Relaxed structures: Ga3PAsSb

One point defect at a time was put into Ga3PAsSb: Ga vacancy (next to 2 As and 2 P); As vacancy; P-on-Sb antisite. The perfect cell has 30 atoms. Its lattice was held, and the atoms relaxed.

A neutral Ga vacancy (next to 2 As and 2 P) in Ga3PAsSb (Imm2), 30-atom cell, relaxed in PBEsol (VASP):
29
Lattice="-4.0608 -8.1191 0 8.1215 -4.0596 0 -2.0304 6.0894 8.5873" pbc="T T T"
Ga 0 -4.06 0.139
Ga 0.001 -8.218 0.247
Ga 4.059 -8.211 0.236
Ga 4.062 -3.968 0.236
Ga -0.001 0.099 0.247
As -0.007 -6.091 1.524
As 4.061 -6.089 1.513
As 0.007 -2.028 1.524
As 3.805 -10.144 1.734
As 4.316 -2.035 1.734
Ga -2.109 -6.098 2.862
Ga 2.109 -2.021 2.862
Ga 2.033 -6.08 2.971
Ga -2.033 -2.04 2.971
P 2.023 -8.153 4.087
P -2.023 0.034 4.087
P -2.043 -4.092 4.222
P 2.043 -4.027 4.222
P 2.03 0 4.201
Ga 4.142 -4.081 5.422
Ga -4.142 -4.038 5.422
Ga -0.053 -0.006 5.414
Ga 4.113 0.006 5.414
Ga 0 -4.06 5.497
Sb -4.061 -2.03 7.15
Sb -0.007 -2.012 7.141
Sb 4.04 -2.04 7.097
Sb 0.021 2.04 7.097
Sb 4.068 2.012 7.141

A neutral As vacancy in Ga3PAsSb (Imm2), 30-atom cell, relaxed in PBEsol (VASP):
29
Lattice="-4.0608 -8.1191 0 8.1215 -4.0596 0 -2.0304 6.0894 8.5873" pbc="T T T"
Ga 0 0 0.012
Ga 4.009 -8.019 0.073
Ga 0.052 -4.16 0.073
Ga -0.019 -8.635 0.504
Ga 4.08 -3.543 0.504
As 4.086 -10.12 1.421
As -0.026 -2.058 1.421
As 0.003 -6.225 1.452
As 4.058 -5.954 1.452
Ga -1.999 -6.068 2.877
Ga 2.03 -6.089 2.852
Ga -2.061 -2.051 2.877
Ga 1.869 -2.047 2.947
Ga 6.253 -2.012 2.947
P 2.002 -8.097 4.197
P -2.03 -4.06 4.199
P 2.059 -4.082 4.197
P -2.036 0.005 4.182
P 2.036 -0.005 4.182
Ga -4.07 -4.081 5.514
Ga 4.086 -4.079 5.519
Ga 0.009 -4.038 5.514
Ga 0 0 5.536
Ga 4.036 0.02 5.519
Sb 4.061 -2.03 7.108
Sb -3.925 -2.063 7.172
Sb -0.166 -2.044 7.19
Sb 0.166 2.044 7.19
Sb 3.925 2.063 7.172

A neutral P-on-Sb antisite in Ga3PAsSb (Imm2), 30-atom cell, relaxed in PBEsol (VASP):
30
Lattice="-4.0608 -8.1191 0 8.1215 -4.0596 0 -2.0304 6.0894 8.5873" pbc="T T T"
Ga 4.223 -8.129 0.009
Ga -0.162 -4.05 0.009
Ga 0 0 0.143
Ga 0.038 -8.118 0.157
Ga 4.023 -4.061 0.157
As 4.102 -10.128 1.504
As 4.071 -6.129 1.503
As -0.01 -6.05 1.503
As -0.042 -2.051 1.504
As 4.061 -2.03 1.547
Ga -2.01 -6.116 2.943
Ga 2.03 -6.089 2.929
Ga 2.004 -2.054 2.917
Ga -2.051 -2.003 2.943
Ga 6.117 -2.005 2.917
P -2.03 -4.06 4.215
P 1.999 -8.128 4.255
P 2.062 -4.051 4.255
P -2.042 0.043 4.251
P 2.042 -0.043 4.251
Ga -0.002 -4.095 5.508
Ga -4.059 -4.025 5.508
Ga 0 0 5.522
Ga 4.071 -3.913 5.636
Ga 4.05 -0.147 5.636
Sb 0.048 -2.053 7.122
Sb -4.036 -1.983 7.133
P 4.061 -2.03 7.11
Sb 4.036 1.983 7.133
Sb -0.048 2.053 7.122
